Relaxed structures: WMoSe4

Sheets with different numbers of (010) layers were taken from layered WMoSe4, stacked as in the bulk. Indices refer to the conventional cell of the ordered crystal (Pmmn). On the hexagonal axes of the simpler crystal in which Mo and W aren't told apart, (010) is of the type {0001}. Each sheet stands free in vacuum, and its atoms and in-plane lattice relaxed.

A sheet of WMoSe4 (Pmmn), 1 layer, relaxed in rev-vdW-DF2 (Quantum ESPRESSO):
6
Lattice="3.2996 0 0 0 5.7158 0 0 0 16.3644" pbc="T T F"
Se 0 2.382 6.504
Se 1.65 5.237 6.505
W 0 0.481 8.182
Mo 1.65 3.329 8.182
Se 0 2.382 9.86
Se 1.65 5.237 9.86

A sheet of WMoSe4 (Pmmn), 2 layers, relaxed in rev-vdW-DF2 (Quantum ESPRESSO):
12
Lattice="3.3007 0 0 0 5.7177 0 0 0 22.8904" pbc="T T F"
Se 0 2.384 6.485
Se 1.65 5.24 6.486
W 0 0.482 8.163
Mo 1.65 3.331 8.162
Se 0 2.384 9.843
Se 1.65 5.24 9.842
Se 0 0.478 13.049
Se 1.65 3.334 13.048
Mo 0 2.387 14.728
W 1.65 5.236 14.728
Se 0 0.478 16.405
Se 1.65 3.334 16.406
